Relaxed structures: Fe2CoGaC

In Fe2CoGaC, one Ga atom in 6 was replaced by Zn or Hg. All runs used one cell of 30 atoms, in which the atoms and the lattice relaxed.

Fe2CoGaC (P2/m), spin-polarized, relaxed in r2SCAN+rVV10:
{"group": "P2/m", "cell": {"a": 3.773, "b": 3.772, "c": 3.776, "beta": 90.04}, "sites": [["C", "1c", 0, 0, 0.5], ["Co", "1a", 0, 0, 0], ["Fe", "1f", 0, 0.5, 0.5], ["Fe", "1g", 0.5, 0, 0.5], ["Ga", "1e", 0.5, 0.5, 0]]}

Zn substituting for Ga in Fe2CoGaC (P2/m), 1 in 6, spin-polarized, relaxed in r2SCAN:
{"group": "C2/m", "cell": {"a": 10.705, "b": 7.569, "c": 8.458, "beta": 108.39}, "sites": [["C", "4e", 0.25, 0.25, 0], ["C", "8j", 0.0833, 0.2501, 0.3326], ["Co", "4h", 0, 0.2489, 0.5], ["Co", "8j", 0.1681, 0.248, 0.1679], ["Fe", "4f", 0.25, 0.25, 0.5], ["Fe", "4i", 0.0846, 0, 0.3351], ["Fe", "4i", 0.085, 0.5, 0.3356], ["Fe", "4i", 0.2488, 0, 0.9986], ["Fe", "8j", 0.0831, 0.2471, 0.8335], ["Ga", "2a", 0, 0, 0], ["Ga", "4i", 0.1657, 0.5, 0.6678], ["Ga", "4i", 0.1672, 0, 0.667], ["Zn", "2b", 0, 0.5, 0]]}

Zn substituting for Ga in Fe2CoGaC (P2/m), 1 in 6, spin-polarized, relaxed in PBEsol:
{"group": "C2/m", "cell": {"a": 10.479, "b": 7.402, "c": 8.287, "beta": 108.53}, "sites": [["C", "4e", 0.25, 0.25, 0], ["C", "8j", 0.0832, 0.2503, 0.3326], ["Co", "4h", 0, 0.2498, 0.5], ["Co", "8j", 0.1679, 0.2467, 0.1679], ["Fe", "4f", 0.25, 0.25, 0.5], ["Fe", "4i", 0.083, 0, 0.3341], ["Fe", "4i", 0.0841, 0.5, 0.3359], ["Fe", "4i", 0.2486, 0, 0.9984], ["Fe", "8j", 0.0839, 0.2486, 0.8324], ["Ga", "2a", 0, 0, 0], ["Ga", "4i", 0.1668, 0.5, 0.6673], ["Ga", "4i", 0.1669, 0, 0.6661], ["Zn", "2b", 0, 0.5, 0]]}

Zn substituting for Ga in Fe2CoGaC (P2/m), 1 in 6, spin-polarized, relaxed in r2SCAN+rVV10:
{"group": "C2/m", "cell": {"a": 10.673, "b": 7.545, "c": 8.434, "beta": 108.42}, "sites": [["C", "4e", 0.25, 0.25, 0], ["C", "8j", 0.0833, 0.2501, 0.3326], ["Co", "4h", 0, 0.249, 0.5], ["Co", "8j", 0.1682, 0.2481, 0.168], ["Fe", "4f", 0.25, 0.25, 0.5], ["Fe", "4i", 0.0845, 0, 0.335], ["Fe", "4i", 0.0848, 0.5, 0.3355], ["Fe", "4i", 0.249, 0, 0.9987], ["Fe", "8j", 0.0831, 0.2473, 0.8336], ["Ga", "2a", 0, 0, 0], ["Ga", "4i", 0.1657, 0.5, 0.6678], ["Ga", "4i", 0.1672, 0, 0.667], ["Zn", "2b", 0, 0.5, 0]]}

Zn substituting for Ga in Fe2CoGaC (P2/m), 1 in 6, spin-polarized, relaxed in HSE12s (doubtful):
{"group": "C2/m", "cell": {"a": 11.231, "b": 8.012, "c": 8.784, "beta": 107.16}, "sites": [["C", "4e", 0.25, 0.25, 0], ["C", "8j", 0.0828, 0.2507, 0.3324], ["Co", "4h", 0, 0.2501, 0.5], ["Co", "8j", 0.1656, 0.2511, 0.1655], ["Fe", "4f", 0.25, 0.25, 0.5], ["Fe", "4i", 0.0813, 0.5, 0.3306], ["Fe", "4i", 0.0843, 0, 0.3338], ["Fe", "4i", 0.2487, 0, 0.9983], ["Fe", "8j", 0.0835, 0.2508, 0.834], ["Ga", "2a", 0, 0, 0], ["Ga", "4i", 0.1666, 0.5, 0.6674], ["Ga", "4i", 0.1667, 0, 0.6669], ["Zn", "2b", 0, 0.5, 0]]}

Hg substituting for Ga in Fe2CoGaC (P2/m), 1 in 6, spin-polarized, relaxed in r2SCAN:
{"group": "C2/m", "cell": {"a": 10.759, "b": 7.611, "c": 8.5, "beta": 108.36}, "sites": [["C", "4e", 0.25, 0.25, 0], ["C", "8j", 0.0835, 0.2494, 0.3332], ["Co", "4h", 0, 0.2472, 0.5], ["Co", "8j", 0.1716, 0.2423, 0.1721], ["Fe", "4f", 0.25, 0.25, 0.5], ["Fe", "4i", 0.0863, 0, 0.3377], ["Fe", "4i", 0.0887, 0.5, 0.3444], ["Fe", "4i", 0.2415, 0, 0.9945], ["Fe", "8j", 0.0845, 0.24, 0.8305], ["Ga", "2a", 0, 0, 0], ["Ga", "4i", 0.1653, 0.5, 0.6682], ["Ga", "4i", 0.1672, 0, 0.6649], ["Hg", "2b", 0, 0.5, 0]]}

Hg substituting for Ga in Fe2CoGaC (P2/m), 1 in 6, spin-polarized, relaxed in PBEsol:
{"group": "C2/m", "cell": {"a": 10.533, "b": 7.442, "c": 8.329, "beta": 108.55}, "sites": [["C", "4e", 0.25, 0.25, 0], ["C", "8j", 0.0833, 0.2502, 0.3328], ["Co", "4h", 0, 0.2465, 0.5], ["Co", "8j", 0.1721, 0.2382, 0.1726], ["Fe", "4f", 0.25, 0.25, 0.5], ["Fe", "4i", 0.084, 0, 0.336], ["Fe", "4i", 0.0854, 0.5, 0.3448], ["Fe", "4i", 0.2437, 0, 0.9969], ["Fe", "8j", 0.0853, 0.2427, 0.8288], ["Ga", "2a", 0, 0, 0], ["Ga", "4i", 0.1656, 0.5, 0.667], ["Ga", "4i", 0.1671, 0, 0.6639], ["Hg", "2b", 0, 0.5, 0]]}

Hg substituting for Ga in Fe2CoGaC (P2/m), 1 in 6, spin-polarized, relaxed in r2SCAN+rVV10:
{"group": "C2/m", "cell": {"a": 10.726, "b": 7.584, "c": 8.476, "beta": 108.39}, "sites": [["C", "4e", 0.25, 0.25, 0], ["C", "8j", 0.0835, 0.2495, 0.3332], ["Co", "4h", 0, 0.2474, 0.5], ["Co", "8j", 0.1717, 0.2427, 0.1722], ["Fe", "4f", 0.25, 0.25, 0.5], ["Fe", "4i", 0.0863, 0, 0.3376], ["Fe", "4i", 0.0883, 0.5, 0.344], ["Fe", "4i", 0.2419, 0, 0.995], ["Fe", "8j", 0.0844, 0.2401, 0.8305], ["Ga", "2a", 0, 0, 0], ["Ga", "4i", 0.1652, 0.5, 0.6682], ["Ga", "4i", 0.1672, 0, 0.6648], ["Hg", "2b", 0, 0.5, 0]]}

Hg substituting for Ga in Fe2CoGaC (P2/m), 1 in 6, spin-polarized, relaxed in HSE12s (doubtful):
{"group": "C2/m", "cell": {"a": 11.534, "b": 8.148, "c": 9.088, "beta": 108.15}, "sites": [["C", "4e", 0.25, 0.25, 0], ["C", "8j", 0.0837, 0.2495, 0.3342], ["Co", "4h", 0, 0.2497, 0.5], ["Co", "8j", 0.1662, 0.2474, 0.1672], ["Fe", "4f", 0.25, 0.25, 0.5], ["Fe", "4i", 0.0856, 0, 0.332], ["Fe", "4i", 0.0874, 0.5, 0.3333], ["Fe", "4i", 0.249, 0, 0.9981], ["Fe", "8j", 0.084, 0.2468, 0.8299], ["Ga", "2a", 0, 0, 0], ["Ga", "4i", 0.1635, 0.5, 0.6668], ["Ga", "4i", 0.1651, 0, 0.6645], ["Hg", "2b", 0, 0.5, 0]]}
